Relaxed structures: PtSbS

In PtSbS, one S atom in 8 was replaced by Se, Br or Te. All runs used one cell of 24 atoms, in which the atoms and the lattice relaxed.

Se substituting for S in PtSbS (P213), 1 in 8, relaxed in r2SCAN (VASP):
{"group": "R3", "cell": {"a": 8.863, "c": 21.662}, "sites": [["Pt", "3a", 0, 0, 0.1285], ["Pt", "3a", 0, 0, 0.6282], ["Pt", "9b", 0.0001, 0.5067, 0.1242], ["Pt", "9b", 0.0057, 0.5098, 0.6237], ["S", "3a", 0, 0, 0.9321], ["S", "9b", 0.0168, 0.7585, 0.6896], ["S", "9b", 0.0175, 0.7588, 0.1895], ["Sb", "3a", 0, 0, 0.31], ["Sb", "3a", 0, 0, 0.8158], ["Sb", "9b", 0.0851, 0.4139, 0.2288], ["Sb", "9b", 0.0866, 0.4139, 0.7285], ["Se", "3a", 0, 0, 0.4324]]}

Se substituting for S in PtSbS (P213), 1 in 8, relaxed in PBEsol (VASP):
{"group": "R3", "cell": {"a": 8.78, "c": 21.394}, "sites": [["Pt", "3a", 0, 0, 0.1313], ["Pt", "3a", 0, 0, 0.6309], ["Pt", "9b", 0.0023, 0.5134, 0.1233], ["Pt", "9b", 0.0094, 0.5174, 0.6228], ["S", "3a", 0, 0, 0.9327], ["S", "9b", 0.0168, 0.7587, 0.6895], ["S", "9b", 0.0171, 0.7583, 0.1894], ["Sb", "3a", 0, 0, 0.3071], ["Sb", "3a", 0, 0, 0.8141], ["Sb", "9b", 0.0013, 0.2513, 0.5629], ["Sb", "9b", 0.0835, 0.4168, 0.7293], ["Se", "3a", 0, 0, 0.4319]]}

Se substituting for S in PtSbS (P213), 1 in 8, relaxed in BEEF-vdW (VASP):
{"group": "R3", "cell": {"a": 8.985, "c": 21.953}, "sites": [["Pt", "3a", 0, 0, 0.1282], ["Pt", "3a", 0, 0, 0.6281], ["Pt", "9b", 0.0055, 0.5094, 0.6238], ["Pt", "9b", 0.1606, 0.8271, 0.4576], ["S", "3a", 0, 0, 0.9319], ["S", "9b", 0.0174, 0.7587, 0.6897], ["S", "9b", 0.0183, 0.7592, 0.1895], ["Sb", "3a", 0, 0, 0.3101], ["Sb", "3a", 0, 0, 0.8162], ["Sb", "9b", 0.0856, 0.4133, 0.2288], ["Sb", "9b", 0.0872, 0.4134, 0.7283], ["Se", "3a", 0, 0, 0.4324]]}

Br substituting for S in PtSbS (P213), 1 in 8, relaxed in r2SCAN (VASP):
{"group": "R3", "cell": {"a": 8.949, "c": 21.521}, "sites": [["Br", "3a", 0, 0, 0.4264], ["Pt", "3a", 0, 0, 0.1287], ["Pt", "3a", 0, 0, 0.6281], ["Pt", "9b", 0.0071, 0.5083, 0.6249], ["Pt", "9b", 0.1644, 0.8215, 0.4587], ["S", "3a", 0, 0, 0.9352], ["S", "9b", 0.0157, 0.7571, 0.6903], ["S", "9b", 0.0204, 0.759, 0.1889], ["Sb", "3a", 0, 0, 0.2982], ["Sb", "3a", 0, 0, 0.8187], ["Sb", "9b", 0.0851, 0.4147, 0.2292], ["Sb", "9b", 0.0883, 0.4116, 0.7295]]}

Br substituting for S in PtSbS (P213), 1 in 8, relaxed in PBEsol (VASP):
{"group": "R3", "cell": {"a": 8.856, "c": 21.232}, "sites": [["Br", "3a", 0, 0, 0.4264], ["Pt", "3a", 0, 0, 0.1324], ["Pt", "3a", 0, 0, 0.6312], ["Pt", "9b", 0.0117, 0.5173, 0.6241], ["Pt", "9b", 0.1568, 0.8184, 0.4576], ["S", "3a", 0, 0, 0.9354], ["S", "9b", 0.016, 0.7575, 0.6901], ["S", "9b", 0.019, 0.7567, 0.1893], ["Sb", "3a", 0, 0, 0.2929], ["Sb", "3a", 0, 0, 0.8162], ["Sb", "9b", 0.0016, 0.251, 0.5636], ["Sb", "9b", 0.0854, 0.4151, 0.7305]]}

Br substituting for S in PtSbS (P213), 1 in 8, relaxed in BEEF-vdW (VASP):
{"group": "R3", "cell": {"a": 9.082, "c": 21.806}, "sites": [["Br", "3a", 0, 0, 0.426], ["Pt", "3a", 0, 0, 0.1284], ["Pt", "3a", 0, 0, 0.6277], ["Pt", "9b", 0.0063, 0.5071, 0.625], ["Pt", "9b", 0.1653, 0.8216, 0.4588], ["S", "3a", 0, 0, 0.9355], ["S", "9b", 0.0163, 0.7572, 0.6904], ["S", "9b", 0.0215, 0.7598, 0.189], ["Sb", "3a", 0, 0, 0.2975], ["Sb", "3a", 0, 0, 0.8196], ["Sb", "9b", 0.0857, 0.4143, 0.2291], ["Sb", "9b", 0.0892, 0.4107, 0.7294]]}

Te substituting for S in PtSbS (P213), 1 in 8, relaxed in r2SCAN (VASP):
{"group": "R3", "cell": {"a": 8.914, "c": 21.747}, "sites": [["Pt", "3a", 0, 0, 0.1281], ["Pt", "3a", 0, 0, 0.6279], ["Pt", "9b", 0.0071, 0.5098, 0.6237], ["Pt", "9b", 0.1641, 0.8267, 0.4583], ["S", "3a", 0, 0, 0.9331], ["S", "9b", 0.0154, 0.7577, 0.6895], ["S", "9b", 0.0172, 0.7585, 0.1896], ["Sb", "3a", 0, 0, 0.3037], ["Sb", "3a", 0, 0, 0.8178], ["Sb", "9b", 0.0847, 0.4129, 0.2296], ["Sb", "9b", 0.0894, 0.4132, 0.7281], ["Te", "3a", 0, 0, 0.433]]}

Te substituting for S in PtSbS (P213), 1 in 8, relaxed in PBEsol (VASP):
{"group": "R3", "cell": {"a": 8.842, "c": 21.416}, "sites": [["Pt", "3a", 0, 0, 0.1313], ["Pt", "3a", 0, 0, 0.6307], ["Pt", "9b", 0.0109, 0.5174, 0.6231], ["Pt", "9b", 0.1577, 0.8212, 0.4574], ["S", "3a", 0, 0, 0.9343], ["S", "9b", 0.0149, 0.7576, 0.6893], ["S", "9b", 0.0159, 0.7569, 0.1895], ["Sb", "3a", 0, 0, 0.2996], ["Sb", "3a", 0, 0, 0.8167], ["Sb", "9b", 0.0004, 0.2513, 0.5636], ["Sb", "9b", 0.0868, 0.4156, 0.7291], ["Te", "3a", 0, 0, 0.4315]]}

Te substituting for S in PtSbS (P213), 1 in 8, relaxed in BEEF-vdW (VASP):
{"group": "R3", "cell": {"a": 9.042, "c": 22.033}, "sites": [["Pt", "3a", 0, 0, 0.1279], ["Pt", "3a", 0, 0, 0.6277], ["Pt", "9b", 0.0068, 0.5091, 0.6239], ["Pt", "9b", 0.1649, 0.8272, 0.4584], ["S", "3a", 0, 0, 0.933], ["S", "9b", 0.0158, 0.7576, 0.6897], ["S", "9b", 0.0183, 0.759, 0.1896], ["Sb", "3a", 0, 0, 0.3035], ["Sb", "3a", 0, 0, 0.8183], ["Sb", "9b", 0.0854, 0.4123, 0.2294], ["Sb", "9b", 0.0902, 0.4126, 0.728], ["Te", "3a", 0, 0, 0.4328]]}
